Relaxed structures from a DFT study of P on O's site in GeO2 (P42/mnm)

They can include metastable forms and reference structures, such as a clean host or a free molecule. Learned potentials proposed many of the starting structures, and made any amorphous part.

A periodic cell (Ge32O63P, charge -1), relaxed in HSE06:
96
Lattice="0 8.8233 -5.7402 8.8233 0 -5.7402 -8.8233 0 -5.7402" pbc="T T T"
O 0.816 7.877 -15.726
Ge -0.005 4.449 -14.359
O -1.361 7.432 -14.343
O 0.918 3.746 -12.99
O -0.889 5.277 -12.915
Ge -2.202 6.603 -12.912
Ge 2.208 6.618 -12.926
O -3.537 7.951 -12.919
O 0.846 7.965 -12.914
O 5.282 7.962 -12.92
P 0.885 1.652 -11.489
O -1.428 3.108 -11.488
Ge 0.023 4.405 -11.489
O -3.083 5.763 -11.488
O 1.349 5.807 -11.488
O 5.747 5.762 -11.488
O -5.773 7.484 -11.488
O -1.355 7.466 -11.488
O 3.078 7.471 -11.488
Ge -4.38 8.813 -11.488
Ge -0.012 8.809 -11.488
O -3.561 3.552 -10.051
O -5.271 5.256 -10.061
O -0.889 5.276 -10.062
Ge -2.202 6.603 -10.065
Ge 2.208 6.618 -10.05
O -3.537 7.952 -10.057
O 0.846 7.965 -10.062
O 5.283 7.961 -10.056
O -0.991 0.749 -9.96
Ge -2.198 2.182 -10.045
Ge 2.314 2.205 -10.001
O 5.304 3.586 -10.037
O 0.919 3.745 -9.987
O 3.564 5.274 -10.038
Ge -6.605 6.613 -10.045
Ge 6.59 6.587 -10.024
Ge -0.014 0.008 -8.598
O -3.093 1.377 -8.603
O 5.729 1.378 -8.633
O -5.733 3.045 -8.648
O 3.09 3.045 -8.589
O -1.332 3.051 -8.622
Ge -4.405 4.412 -8.624
Ge -0.005 4.449 -8.618
Ge 4.418 4.412 -8.613
O -7.461 5.79 -8.63
O -3.083 5.757 -8.631
O 1.362 5.79 -8.606
O 5.74 5.758 -8.606
O -1.361 7.431 -8.634
O -5.742 7.474 -8.615
O 3.081 7.474 -8.621
Ge -4.386 8.81 -8.612
Ge 4.438 8.809 -8.625
O 1.348 1.346 -8.539
O -5.208 0.826 -7.201
O -0.88 0.84 -7.163
O 3.566 0.843 -7.178
Ge -6.506 2.205 -7.234
Ge -2.203 2.213 -7.186
Ge 2.188 2.19 -7.162
Ge 6.625 2.181 -7.191
O -3.519 3.586 -7.199
O 0.864 3.578 -7.175
O 5.262 3.552 -7.185
O -5.259 5.274 -7.198
O -0.871 5.259 -7.18
O 3.552 5.256 -7.176
Ge -2.233 6.587 -7.213
Ge 2.218 6.613 -7.191
O 0.817 7.876 -7.249
Ge 4.412 0.001 -5.748
O 1.336 1.345 -5.748
O 5.755 1.347 -5.748
O -3.064 1.368 -5.748
O 3.059 3.044 -5.748
O -5.632 3.102 -5.748
O -1.342 3.06 -5.748
Ge -4.395 4.425 -5.748
Ge 0.011 4.405 -5.748
Ge 4.422 4.397 -5.748
O 1.343 5.777 -5.748
O -1.383 7.395 -5.748
Ge -0.047 8.575 -5.747
O -5.209 0.825 -4.295
O -0.88 0.84 -4.333
O 3.567 0.843 -4.318
Ge -2.203 2.213 -4.309
Ge 2.187 2.189 -4.333
O 0.864 3.578 -4.32
O -0.871 5.259 -4.316
O 1.348 1.345 -2.957
Ge -0.013 0.008 -2.898
O -1.332 3.051 -2.874
O -0.991 0.749 -1.537

A periodic cell (Ge32O63P, charge +5), relaxed in DD-RSH-CAM:
96
Lattice="0 8.8233 -5.7402 8.8233 0 -5.7402 -8.8233 0 -5.7402" pbc="T T T"
O 0.975 7.985 -15.906
O -1.317 7.48 -14.391
O 1.34 5.739 -14.326
O 0.848 3.504 -12.904
O -0.835 5.258 -12.922
Ge -2.164 6.635 -12.902
Ge 2.179 6.618 -12.912
O -3.554 7.998 -12.911
O 0.857 7.99 -12.941
O 5.308 7.994 -12.89
O -1.373 3.089 -11.481
Ge -4.398 4.446 -11.481
Ge 0.021 4.43 -11.481
Ge 4.444 4.457 -11.481
O -3.037 5.792 -11.481
O 1.343 5.768 -11.481
O 3.027 7.436 -11.481
O -1.33 7.496 -11.481
O -5.921 7.695 -11.482
P -7.245 8.681 -11.482
Ge 4.274 8.731 -11.481
O 0.847 3.504 -10.059
O -3.573 3.603 -10.053
O 5.243 3.564 -10.058
O 3.54 5.244 -10.058
O -5.217 5.3 -10.055
Ge -2.164 6.635 -10.06
Ge 2.179 6.618 -10.051
O -3.554 7.998 -10.051
O 5.308 7.993 -10.072
O -0.866 0.94 -10.011
Ge -2.233 2.411 -9.962
O -0.835 5.258 -10.041
Ge -6.593 6.462 -9.968
Ge 6.61 6.513 -10.008
O 0.857 7.99 -10.022
Ge 2.302 2.318 -9.926
O -5.732 3.101 -8.68
Ge -4.386 0.009 -8.623
Ge -0.007 0.04 -8.589
O -3.052 1.416 -8.614
O 1.377 1.355 -8.642
O 5.771 1.415 -8.608
O -1.348 3.124 -8.573
Ge -8.813 4.409 -8.613
Ge -4.395 4.446 -8.587
Ge 0.01 4.409 -8.61
Ge 4.429 4.446 -8.635
O 1.341 5.738 -8.637
O -3.051 5.772 -8.634
O 5.772 5.772 -8.588
O -5.766 7.437 -8.609
O 3.057 7.438 -8.613
O -1.317 7.48 -8.572
O 3.091 3.101 -8.542
Ge -6.522 2.318 -7.296
Ge 6.591 2.411 -7.26
Ge 2.231 6.461 -7.254
O 3.572 0.847 -7.166
O -5.257 0.881 -7.177
O -0.84 0.879 -7.182
Ge -2.181 2.234 -7.17
O -3.58 3.564 -7.165
O 0.868 3.562 -7.178
O 5.25 3.603 -7.17
O -5.284 5.244 -7.164
O -0.819 5.277 -7.165
O 3.607 5.3 -7.168
Ge -2.213 6.513 -7.214
Ge 2.211 2.215 -7.143
O 0.974 7.984 -7.056
Ge 0.009 0.016 -5.741
Ge -4.257 0.117 -5.741
Ge 7.354 0.249 -5.741
O 5.899 1.29 -5.741
O -3.011 1.403 -5.741
O 1.368 1.351 -5.741
O -5.868 2.952 -5.741
O -1.347 3.079 -5.741
O 3.082 3.073 -5.741
Ge 0.01 4.384 -5.741
O 1.433 5.742 -5.741
O -3.062 5.751 -5.741
O -1.367 7.378 -5.741
O 3.572 0.847 -4.316
O -5.257 0.881 -4.305
O -0.84 0.879 -4.301
Ge -2.181 2.234 -4.312
Ge 2.211 2.215 -4.339
O 0.868 3.562 -4.304
O -0.819 5.277 -4.318
Ge -4.386 0.009 -2.86
Ge -0.007 0.04 -2.893
O -1.348 3.124 -2.91
O 1.377 1.355 -2.841
O -0.865 0.94 -1.471

A periodic cell (Ge32O63P, charge +4, net moment 1 μB), relaxed in DD-RSH-CAM:
96
Lattice="0 8.8233 -5.7402 8.8233 0 -5.7402 -8.8233 0 -5.7402" pbc="T T T"
O 0.969 7.963 -15.827
O -1.328 7.479 -14.368
O 0.851 3.489 -12.906
O -0.822 5.256 -12.917
Ge -2.17 6.632 -12.903
Ge 2.203 6.617 -12.908
O -3.584 7.985 -12.899
O 0.86 7.98 -12.921
O 5.275 7.956 -12.921
O 2.971 2.98 -11.481
O -1.354 3.057 -11.481
Ge -4.394 4.441 -11.481
Ge 0.023 4.418 -11.481
Ge 4.438 4.447 -11.481
O -3.029 5.775 -11.481
O 1.362 5.758 -11.481
O 7.382 7.434 -11.481
O -1.34 7.489 -11.481
O 3.045 7.456 -11.481
O -5.998 7.698 -11.482
P -7.477 8.72 -11.482
Ge 4.364 8.742 -11.481
O 0.85 3.489 -10.057
O -3.575 3.581 -10.06
O 5.234 3.561 -10.058
O -5.21 5.307 -10.059
O 3.552 5.251 -10.055
Ge -2.17 6.632 -10.059
Ge 2.203 6.617 -10.055
O -3.585 7.985 -10.063
Ge -2.245 2.356 -9.964
O -0.822 5.256 -10.045
Ge -6.584 6.49 -9.98
Ge 6.593 6.553 -10.015
O 0.859 7.98 -10.041
O 5.275 7.956 -10.041
O -0.898 0.97 -9.867
Ge 2.308 2.314 -9.925
O -5.733 3.112 -8.68
O 7.444 3.139 -8.654
Ge 0 0.03 -8.552
Ge 4.421 0.004 -8.604
O -3.078 1.407 -8.59
O 1.399 1.353 -8.614
O 5.746 1.407 -8.632
O -1.379 3.139 -8.569
Ge -4.386 4.446 -8.592
Ge 0.003 4.412 -8.603
Ge 4.438 4.446 -8.631
O -7.464 5.735 -8.587
O 1.361 5.734 -8.636
O -3.042 5.761 -8.637
O 5.781 5.761 -8.586
O -5.758 7.448 -8.604
O 3.065 7.448 -8.619
O -1.329 7.479 -8.595
O 3.09 3.112 -8.542
Ge -6.516 2.313 -7.297
Ge 6.579 2.356 -7.259
O -5.269 0.891 -7.179
O -0.838 0.883 -7.158
O 3.609 0.866 -7.152
Ge -2.195 2.234 -7.165
O -3.59 3.561 -7.165
O 0.855 3.56 -7.176
O 5.248 3.581 -7.162
O -5.272 5.251 -7.168
O -0.823 5.297 -7.164
O 3.614 5.307 -7.164
Ge 2.24 6.49 -7.243
Ge -2.23 6.553 -7.207
Ge 2.217 2.212 -7.14
O 0.968 7.963 -7.136
Ge 0.007 0.017 -5.741
Ge -4.316 0.106 -5.741
Ge 7.75 0.308 -5.741
O 6.028 1.207 -5.741
O 1.378 1.35 -5.741
O -3.033 1.391 -5.741
O -1.362 3.087 -5.741
O 3.071 3.088 -5.741
Ge 0.004 4.402 -5.741
O -3.057 5.744 -5.741
O 1.419 5.747 -5.741
O -5.269 0.891 -4.303
O -0.838 0.883 -4.324
O 3.609 0.866 -4.331
Ge -2.195 2.234 -4.317
Ge 2.217 2.212 -4.342
O 0.855 3.56 -4.306
O -0.823 5.297 -4.319
Ge -0.001 0.03 -2.93
Ge 4.422 0.004 -2.879
O 1.399 1.352 -2.869
Ge 0.003 4.412 -2.88
O -0.897 0.97 -1.615

A periodic cell (Ge32O63P, charge +3), relaxed in DD-RSH-CAM:
96
Lattice="0 8.8233 -5.7402 8.8233 0 -5.7402 -8.8233 0 -5.7402" pbc="T T T"
O 1.012 8.036 -15.856
O -1.309 7.455 -14.372
O 0.867 3.494 -12.909
O -0.817 5.247 -12.919
Ge -2.166 6.627 -12.908
Ge 2.202 6.615 -12.921
O -3.531 7.988 -12.925
O 0.864 7.986 -12.924
O 5.28 7.964 -12.92
O -1.331 3.032 -11.481
Ge -4.4 4.445 -11.481
Ge 0.034 4.407 -11.481
Ge 4.425 4.442 -11.481
O -3.027 5.774 -11.481
O 1.359 5.762 -11.481
O 7.358 7.436 -11.481
O -5.75 7.509 -11.481
O -1.323 7.47 -11.481
O 3.046 7.451 -11.481
Ge 4.361 8.746 -11.481
O 0.866 3.494 -10.054
O -3.568 3.582 -10.063
O 5.232 3.568 -10.06
O 3.542 5.247 -10.052
Ge -2.166 6.627 -10.054
Ge -2.246 2.355 -9.95
O -0.817 5.247 -10.044
O -5.218 5.274 -10.044
Ge -6.532 6.561 -10.032
Ge 2.202 6.615 -10.041
Ge 6.592 6.553 -10.022
O -3.531 7.988 -10.038
O 0.864 7.986 -10.039
O 5.28 7.964 -10.042
Ge 2.316 2.272 -9.945
O -0.995 0.942 -9.809
O -5.73 3.086 -8.667
O 7.446 3.142 -8.666
Ge -4.392 0.008 -8.617
Ge -0.015 0.032 -8.552
O -3.116 1.434 -8.577
O 1.381 1.355 -8.613
O 5.708 1.434 -8.646
O -1.377 3.142 -8.557
O 3.094 3.086 -8.556
Ge -8.804 4.425 -8.626
Ge -4.394 4.438 -8.593
Ge 0.02 4.425 -8.596
Ge 4.429 4.438 -8.629
O -7.459 5.777 -8.622
O -3.042 5.756 -8.63
O 1.366 5.776 -8.6
O 5.781 5.756 -8.592
O -5.733 7.454 -8.598
O -1.31 7.455 -8.591
O 3.09 7.454 -8.625
Ge -6.507 2.272 -7.277
Ge 6.577 2.355 -7.272
O -5.269 0.854 -7.178
O 3.601 0.864 -7.151
Ge -2.21 2.227 -7.153
O -3.592 3.568 -7.162
O 0.864 3.566 -7.173
O 5.256 3.582 -7.159
O -5.282 5.247 -7.171
O -0.826 5.295 -7.159
O 3.605 5.274 -7.179
Ge -2.232 6.553 -7.2
Ge 2.292 6.561 -7.191
O -0.849 0.872 -7.149
Ge 2.217 2.212 -7.145
O 1.011 8.036 -7.107
Ge -4.349 0.015 -5.741
Ge 0.006 0.013 -5.741
P -7.735 0.117 -5.742
Ge 7.731 0.328 -5.741
O 6.003 1.224 -5.741
O -3.06 1.373 -5.741
O 1.372 1.354 -5.741
O -5.83 2.98 -5.741
O -1.363 3.083 -5.741
O 3.075 3.08 -5.741
Ge 0.019 4.422 -5.741
O -3.074 5.74 -5.741
O 1.41 5.772 -5.741
O -5.269 0.853 -4.305
O -0.849 0.872 -4.333
O 3.601 0.864 -4.331
Ge -2.21 2.227 -4.329
Ge 2.217 2.212 -4.337
O 0.864 3.566 -4.309
O -0.826 5.295 -4.324
Ge -4.392 0.008 -2.865
Ge -0.015 0.032 -2.93
O 1.381 1.355 -2.87
O -0.995 0.942 -1.673

A periodic cell (Ge32O63P, charge +2, net moment 1 μB), relaxed in DD-RSH-CAM:
96
Lattice="0 8.8233 -5.7402 8.8233 0 -5.7402 -8.8233 0 -5.7402" pbc="T T T"
O 1.056 8.105 -15.892
O -1.287 7.437 -14.382
Ge -4.37 8.82 -14.357
O 0.856 3.523 -12.919
O -0.825 5.248 -12.917
Ge -2.158 6.612 -12.914
Ge 2.209 6.61 -12.923
O -3.488 7.967 -12.93
O 0.87 7.968 -12.916
O 5.295 7.956 -12.919
O -1.332 3.025 -11.481
Ge 0.042 4.406 -11.481
Ge -4.407 4.45 -11.481
O -3.032 5.76 -11.481
O 1.364 5.761 -11.481
O 3.061 7.444 -11.481
O 7.388 7.448 -11.481
O -5.683 7.471 -11.481
O -1.313 7.451 -11.481
Ge 4.374 8.744 -11.481
Ge -4.313 8.812 -11.481
O -3.574 3.571 -10.06
O 5.244 3.562 -10.06
O 3.542 5.241 -10.052
Ge 2.257 2.175 -9.988
O 0.855 3.526 -10.041
O -0.826 5.249 -10.045
O -5.237 5.258 -10.035
Ge 6.596 6.543 -10.023
Ge -6.534 6.596 -10.044
Ge -2.158 6.612 -10.048
Ge 2.209 6.61 -10.04
O -3.488 7.967 -10.031
O 0.87 7.968 -10.045
O 5.295 7.956 -10.043
Ge -2.246 2.349 -9.949
O -1.016 0.918 -9.799
O 7.455 3.133 -8.665
Ge 0.011 0.019 -8.56
O -3.107 1.432 -8.577
O 5.717 1.433 -8.645
O -5.747 3.043 -8.629
O 3.076 3.043 -8.594
O -1.368 3.133 -8.557
Ge -8.793 4.426 -8.622
Ge -4.416 4.41 -8.587
Ge 0.03 4.427 -8.599
Ge 4.406 4.409 -8.635
O -3.044 5.741 -8.626
O 5.779 5.741 -8.596
O -7.463 5.798 -8.632
O 1.361 5.798 -8.59
O -5.717 7.449 -8.595
O -1.288 7.437 -8.58
O 3.106 7.448 -8.627
Ge -4.37 8.821 -8.605
O 1.365 1.338 -8.542
Ge 6.578 2.349 -7.272
O -5.207 0.816 -7.185
O -0.851 0.85 -7.15
Ge -6.563 2.176 -7.233
Ge -2.197 2.217 -7.153
O -3.579 3.562 -7.161
O 0.874 3.578 -7.169
O 5.249 3.571 -7.161
O -5.282 5.241 -7.171
O -0.826 5.287 -7.156
O 3.586 5.257 -7.187
Ge -2.227 6.543 -7.198
Ge 2.289 6.596 -7.178
O 3.618 0.854 -7.148
Ge 2.222 2.206 -7.15
O 1.052 8.102 -7.071
Ge 0.01 0.004 -5.74
P -7.68 0.34 -5.742
Ge 7.756 0.339 -5.741
O 6.004 1.22 -5.74
O -3.04 1.363 -5.741
O 1.377 1.351 -5.74
O -5.807 2.984 -5.741
O -1.348 3.073 -5.741
O 3.079 3.07 -5.741
Ge -4.424 4.4 -5.741
Ge 0.031 4.424 -5.741
O -3.07 5.736 -5.741
O 1.407 5.791 -5.741
O -5.207 0.816 -4.298
O -0.85 0.851 -4.331
O 3.618 0.854 -4.334
Ge -2.196 2.217 -4.329
Ge 2.222 2.206 -4.331
O 0.874 3.578 -4.312
O -0.825 5.286 -4.326
Ge 0.011 0.018 -2.921
O 1.366 1.338 -2.937
O -1.016 0.917 -1.682

A periodic cell (Ge32O63P, charge +1), relaxed in DD-RSH-CAM:
96
Lattice="0 8.8233 -5.7402 8.8233 0 -5.7402 -8.8233 0 -5.7402" pbc="T T T"
O 0.731 7.81 -15.643
O 3.03 7.483 -14.356
Ge -4.366 8.819 -14.359
O 1.376 5.682 -14.28
O -1.409 7.46 -14.324
Ge -0.001 8.808 -14.311
O 0.847 3.498 -12.898
O -0.837 5.242 -12.906
Ge -2.195 6.599 -12.899
Ge 2.221 6.612 -12.892
O -3.591 7.924 -12.883
O 0.842 7.941 -12.889
O 5.259 7.942 -12.92
O -1.353 3.036 -11.481
O 3.082 3.104 -11.481
Ge -4.428 4.436 -11.481
Ge 0.019 4.396 -11.481
O -3.04 5.742 -11.481
O 1.383 5.736 -11.481
O 7.386 7.405 -11.481
O -1.36 7.465 -11.481
O 3.067 7.47 -11.481
O -6.091 8.119 -11.481
Ge 8.533 8.731 -11.481
Ge 0.005 8.81 -11.481
Ge 4.415 8.821 -11.481
O 0.847 3.499 -10.063
O -3.582 3.573 -10.055
O -0.837 5.242 -10.056
O -5.267 5.347 -10.073
Ge -2.195 6.599 -10.063
Ge 2.221 6.612 -10.07
O -3.591 7.924 -10.079
O 0.842 7.941 -10.073
O -0.88 0.835 -10.013
Ge -2.218 2.215 -10.049
Ge 2.292 2.245 -9.961
O 5.277 3.556 -10.03
O 3.589 5.28 -10.039
Ge 6.584 6.564 -10.012
O 5.26 7.942 -10.042
Ge -6.728 6.579 -9.937
O -5.766 3.107 -8.664
O 1.375 5.681 -8.682
Ge -0.001 8.808 -8.65
O -3 1.349 -8.627
O -1.341 3.07 -8.622
O 3.057 3.107 -8.557
O 7.483 3.07 -8.6
Ge -4.406 4.432 -8.62
Ge 0.001 4.382 -8.626
Ge 4.417 4.431 -8.601
O -3.059 5.738 -8.634
O 5.764 5.737 -8.588
O -1.409 7.46 -8.638
O 3.03 7.483 -8.606
Ge -4.366 8.82 -8.603
O 1.384 1.343 -8.538
Ge -6.53 2.245 -7.261
Ge 2.096 6.579 -7.285
O 0.731 7.81 -7.319
O -0.838 0.853 -7.168
O 3.595 0.853 -7.17
O -5.029 0.98 -7.242
Ge -2.175 2.235 -7.197
Ge 6.606 2.215 -7.173
O -3.546 3.556 -7.191
O 0.859 3.584 -7.162
O 5.241 3.573 -7.166
O -5.235 5.28 -7.183
O -0.832 5.277 -7.183
Ge -2.24 6.565 -7.21
Ge 2.209 2.191 -7.145
O 3.556 5.347 -7.149
Ge -4.244 0.12 -5.741
P -7.087 0.652 -5.741
O 1.363 1.342 -5.741
O 5.787 1.335 -5.741
O -2.951 1.379 -5.741
O -1.341 3.08 -5.741
O 3.053 3.073 -5.741
Ge -4.4 4.402 -5.741
Ge -0.02 4.399 -5.741
O -3.055 5.729 -5.741
O 1.419 5.852 -5.741
O -0.838 0.853 -4.313
O 3.596 0.853 -4.312
Ge -2.175 2.235 -4.285
Ge 2.209 2.191 -4.336
O 0.859 3.584 -4.319
O -0.832 5.277 -4.299
O -5.03 0.981 -4.239
O -3 1.349 -2.854
O 1.384 1.343 -2.943
Ge 0.002 4.382 -2.856
O -0.88 0.834 -1.469

A periodic cell (Ge32O63P, net moment 1 μB), relaxed in DD-RSH-CAM:
96
Lattice="0 8.8233 -5.7402 8.8233 0 -5.7402 -8.8233 0 -5.7402" pbc="T T T"
O 0.763 7.873 -15.723
O 3.047 7.485 -14.359
Ge -4.392 8.822 -14.351
O -1.385 7.451 -14.341
Ge 0.003 8.817 -14.33
O 0.859 3.618 -12.934
O -0.86 5.273 -12.913
Ge -2.201 6.624 -12.903
Ge 2.215 6.62 -12.921
O -3.549 7.947 -12.909
O 0.844 7.958 -12.904
O 5.257 7.954 -12.919
O -1.321 3.035 -11.481
O 3.115 3.164 -11.481
Ge -4.413 4.424 -11.481
Ge 0.001 4.445 -11.481
O -3.046 5.76 -11.481
O 1.367 5.77 -11.482
O 7.372 7.391 -11.481
O -5.806 7.514 -11.481
O -1.351 7.47 -11.481
O 3.06 7.473 -11.482
Ge 8.565 8.669 -11.481
Ge -0.01 8.813 -11.481
O -3.555 3.567 -10.059
O -5.255 5.283 -10.06
Ge -2.202 6.624 -10.06
O -3.549 7.947 -10.054
O 0.844 7.958 -10.058
O -0.933 0.796 -10.003
Ge -2.211 2.209 -10.043
O 0.86 3.619 -10.028
O 5.276 3.573 -10.026
O -0.86 5.273 -10.049
O 3.582 5.29 -10.025
Ge -6.636 6.624 -10.042
Ge 2.215 6.62 -10.042
Ge 6.57 6.573 -10.006
O 5.257 7.954 -10.043
Ge 2.278 2.353 -9.938
O -5.741 3.101 -8.678
O -3.048 1.365 -8.614
O 5.775 1.366 -8.608
O -1.343 3.062 -8.618
O 7.48 3.062 -8.605
Ge -4.392 4.439 -8.627
Ge -0.006 4.432 -8.604
Ge 4.432 4.439 -8.595
Ge 8.817 4.431 -8.618
O -3.064 5.749 -8.635
O 5.759 5.749 -8.587
O -7.453 5.75 -8.605
O 1.37 5.751 -8.617
O -1.385 7.451 -8.622
O 3.047 7.485 -8.605
Ge -4.393 8.822 -8.612
Ge 0.003 8.817 -8.633
O 1.363 1.37 -8.541
O 3.082 3.102 -8.544
Ge -6.545 2.352 -7.285
O -0.856 0.846 -7.17
O -5.153 0.883 -7.206
O 3.577 0.855 -7.168
Ge -2.201 2.217 -7.182
Ge 6.612 2.209 -7.179
O -3.547 3.573 -7.196
O 0.845 3.575 -7.168
O 5.268 3.567 -7.163
O -5.242 5.29 -7.198
O -0.868 5.27 -7.177
O 3.568 5.283 -7.162
Ge -2.254 6.573 -7.216
Ge 2.187 6.624 -7.181
O 0.763 7.874 -7.239
Ge 2.189 2.187 -7.144
Ge -4.364 0.016 -5.741
Ge 4.405 0.002 -5.741
P -7.371 1.116 -5.741
O 1.345 1.342 -5.741
O 5.776 1.346 -5.741
O -3.026 1.361 -5.741
O -1.354 3.069 -5.741
O 3.045 3.055 -5.741
Ge -4.395 4.43 -5.741
Ge -0.002 4.411 -5.741
O -3.075 5.745 -5.741
O 1.345 5.772 -5.741
O -0.856 0.846 -4.312
O -5.153 0.883 -4.276
O 3.576 0.855 -4.315
Ge -2.201 2.216 -4.301
Ge 2.189 2.187 -4.338
O 0.845 3.575 -4.314
O -0.868 5.269 -4.306
O 1.363 1.37 -2.941
O -0.933 0.796 -1.48

A periodic cell (Ge32O63P, charge -1), relaxed in DD-RSH-CAM:
96
Lattice="0 8.8233 -5.7402 8.8233 0 -5.7402 -8.8233 0 -5.7402" pbc="T T T"
O 0.808 7.875 -15.724
Ge -0.008 4.452 -14.358
O -1.372 7.433 -14.343
O 0.893 3.744 -12.987
O -0.892 5.282 -12.914
Ge -2.203 6.604 -12.912
Ge 2.21 6.618 -12.925
O -3.543 7.949 -12.921
O 0.839 7.964 -12.912
O 5.277 7.959 -12.92
P 0.93 1.631 -11.488
O -1.426 3.098 -11.488
Ge 0.017 4.411 -11.488
O -3.081 5.767 -11.488
O 1.357 5.806 -11.489
O -5.779 7.486 -11.488
O -1.365 7.468 -11.488
O 3.073 7.471 -11.488
Ge -4.374 8.808 -11.488
Ge -0.016 8.808 -11.488
O -3.568 3.555 -10.053
O -5.267 5.256 -10.061
O -0.892 5.282 -10.063
Ge -2.203 6.605 -10.064
Ge 2.209 6.617 -10.052
O -3.543 7.949 -10.055
O 0.839 7.964 -10.064
O 5.277 7.959 -10.056
O -0.976 0.755 -9.955
Ge -2.198 2.18 -10.045
Ge 2.336 2.204 -9.986
O 5.296 3.584 -10.036
O 0.894 3.744 -9.989
O 3.572 5.277 -10.037
Ge -6.609 6.612 -10.045
Ge 6.588 6.586 -10.021
O -5.737 3.051 -8.653
Ge -0.015 0.005 -8.593
O -3.083 1.373 -8.605
O 5.74 1.374 -8.631
O -1.345 3.053 -8.621
O 3.087 3.051 -8.583
Ge -4.401 4.417 -8.624
Ge 4.422 4.417 -8.612
Ge -0.008 4.451 -8.618
O -7.455 5.792 -8.628
O -3.08 5.757 -8.63
O 1.367 5.792 -8.609
O 5.743 5.757 -8.606
O -1.371 7.433 -8.633
O -5.75 7.475 -8.616
O 3.074 7.475 -8.62
Ge -4.385 8.809 -8.61
Ge 4.439 8.809 -8.627
O 1.357 1.34 -8.535
O 0.809 7.875 -7.252
O -5.192 0.826 -7.201
O -0.874 0.841 -7.162
O 3.575 0.842 -7.176
Ge -6.485 2.204 -7.249
Ge -2.205 2.215 -7.186
Ge 2.183 2.188 -7.163
Ge 6.626 2.18 -7.191
O -3.527 3.585 -7.2
O 0.854 3.58 -7.175
O 5.255 3.555 -7.183
O -5.251 5.277 -7.199
O -0.866 5.262 -7.181
O 3.556 5.256 -7.175
Ge -2.235 6.586 -7.215
Ge 2.214 6.612 -7.191
Ge 4.412 0.002 -5.748
O 1.341 1.346 -5.748
O 5.765 1.34 -5.748
O -3.056 1.365 -5.748
O 3.049 3.041 -5.748
O -5.639 3.101 -5.748
O -1.35 3.062 -5.748
Ge -4.398 4.423 -5.748
Ge 0.01 4.405 -5.748
Ge 4.42 4.399 -5.748
O -3.07 5.761 -5.748
O 1.348 5.778 -5.748
O -1.391 7.398 -5.748
Ge -0.048 8.571 -5.747
O -5.192 0.826 -4.295
O -0.874 0.842 -4.334
O 3.575 0.841 -4.32
Ge -2.205 2.215 -4.31
Ge 2.183 2.188 -4.333
O 0.854 3.58 -4.321
O -0.866 5.262 -4.316
O 1.357 1.34 -2.961
Ge -0.014 0.006 -2.903
O -1.346 3.054 -2.876
O -0.976 0.755 -1.542

A periodic cell (Ge32O63P, net moment 1 μB), relaxed in HSE06:
96
Lattice="0 8.8233 -5.7402 8.8233 0 -5.7402 -8.8233 0 -5.7402" pbc="T T T"
O 0.806 7.893 -15.744
Ge -0.001 4.43 -14.352
O -1.363 7.441 -14.342
O 0.894 3.668 -12.946
O -0.879 5.272 -12.909
Ge -2.199 6.623 -12.903
Ge 2.216 6.622 -12.922
O -3.546 7.963 -12.913
O 0.852 7.965 -12.91
O 5.274 7.956 -12.917
P 1.078 1.468 -11.481
O -1.3 3.019 -11.481
Ge -4.398 4.41 -11.481
Ge 0.017 4.457 -11.481
O 5.741 5.75 -11.481
O -3.067 5.776 -11.481
O 1.356 5.796 -11.482
O -5.784 7.503 -11.481
O -1.347 7.474 -11.481
O 3.074 7.471 -11.482
Ge -0.008 8.814 -11.481
Ge 4.412 8.822 -11.481
O -3.532 3.567 -10.059
O -5.26 5.269 -10.059
O -0.88 5.273 -10.053
Ge -2.199 6.623 -10.059
O 0.852 7.965 -10.052
O -0.957 0.762 -9.985
Ge -2.2 2.187 -10.041
O 5.296 3.581 -10.026
O 0.894 3.668 -10.017
O 3.568 5.277 -10.027
Ge -6.612 6.612 -10.043
Ge 2.216 6.622 -10.041
Ge 6.575 6.572 -10.008
O -3.546 7.963 -10.049
O 5.274 7.956 -10.046
Ge 2.345 2.276 -9.943
O -5.717 3.081 -8.678
Ge -0.004 0.004 -8.591
O -3.081 1.371 -8.604
O 5.742 1.371 -8.619
O -1.33 3.046 -8.619
Ge -4.386 4.429 -8.626
Ge -0.001 4.43 -8.611
Ge 4.437 4.429 -8.596
O -7.462 5.772 -8.615
O -3.077 5.76 -8.636
O 1.362 5.772 -8.608
O 5.746 5.76 -8.587
O -1.364 7.441 -8.621
O -5.756 7.481 -8.617
O 3.067 7.481 -8.606
Ge -4.394 8.818 -8.605
Ge 4.43 8.817 -8.618
O 1.361 1.36 -8.545
O 3.106 3.081 -8.544
Ge -6.478 2.276 -7.279
O -0.87 0.845 -7.165
O 3.568 0.848 -7.169
O -5.217 0.856 -7.191
Ge -2.202 2.214 -7.18
Ge 6.623 2.188 -7.181
O -3.527 3.581 -7.197
O 0.861 3.574 -7.169
O 5.291 3.567 -7.163
O -5.255 5.277 -7.195
O -0.873 5.258 -7.179
O 3.563 5.269 -7.163
Ge -2.248 6.572 -7.214
Ge 2.212 6.612 -7.179
O 0.806 7.893 -7.218
Ge 2.189 2.19 -7.146
Ge -4.382 0.001 -5.741
O 1.337 1.343 -5.741
O 5.765 1.348 -5.741
O -3.06 1.367 -5.741
O 3.062 3.049 -5.741
O -5.658 3.11 -5.741
O -1.345 3.06 -5.741
Ge -4.393 4.428 -5.741
Ge 0.003 4.406 -5.741
O 1.343 5.774 -5.741
O -1.428 7.372 -5.741
Ge -0.148 8.566 -5.741
O -0.87 0.845 -4.318
O 3.568 0.847 -4.313
O -5.217 0.856 -4.291
Ge -2.203 2.214 -4.303
Ge 2.189 2.19 -4.337
O 0.861 3.574 -4.313
O -0.873 5.257 -4.303
Ge -0.004 0.004 -2.891
O 1.361 1.361 -2.937
O -1.33 3.046 -2.864
O -0.957 0.762 -1.497
